Relaxed structures: BeNi3Al2

Films of BeNi3Al2 with (010) faces were cut to different thicknesses. Each has the bulk's composition, and bare surfaces. Indices refer to the conventional cell of the ordered crystal (Cmmm). On the cubic axes of the simpler crystal in which Be and Al aren't told apart, (010) is of the type {110}. The in-plane lattice was held at the bulk's, and all atoms relaxed.

The (010) surface of BeNi3Al2 (Cmmm), 6.0 Å film, relaxed in PBE (VASP):
6
Lattice="2.7709 0 0 0 4.0166 0 0 0 17.062" pbc="T T F"
Al 1.385 2.008 6.443
Ni 0 0 6.781
Be 1.385 0 8.531
Ni 0 2.008 8.531
Ni 0 0 10.281
Al 1.385 2.008 10.619

The (010) surface of BeNi3Al2 (Cmmm), 12.0 Å film, relaxed in PBE (VASP):
12
Lattice="2.7709 0 0 0 4.0166 0 0 0 23.0678" pbc="T T F"
Al 1.385 2.008 6.439
Ni 0 0 6.779
Be 1.385 0 8.538
Ni 0 2.008 8.536
Ni 0 0 10.345
Al 1.385 2.008 10.563
Al 1.385 0 12.505
Ni 0 2.008 12.723
Ni 0 0 14.532
Be 1.385 2.008 14.529
Ni 0 2.008 16.289
Al 1.385 0 16.628

The (010) surface of BeNi3Al2 (Cmmm), 18.0 Å film, relaxed in PBE (VASP):
18
Lattice="2.7709 0 0 0 4.0166 0 0 0 29.0737" pbc="T T F"
Al 1.385 2.008 6.438
Ni 0 0 6.77
Be 1.385 0 8.529
Ni 0 2.008 8.533
Ni 0 0 10.337
Al 1.385 2.008 10.562
Al 1.385 0 12.504
Ni 0 2.008 12.721
Ni 0 0 14.537
Be 1.385 2.008 14.537
Ni 0 2.008 16.353
Al 1.385 0 16.57
Al 1.385 2.008 18.512
Ni 0 0 18.737
Be 1.385 0 20.545
Ni 0 2.008 20.54
Ni 0 0 22.304
Al 1.385 2.008 22.636
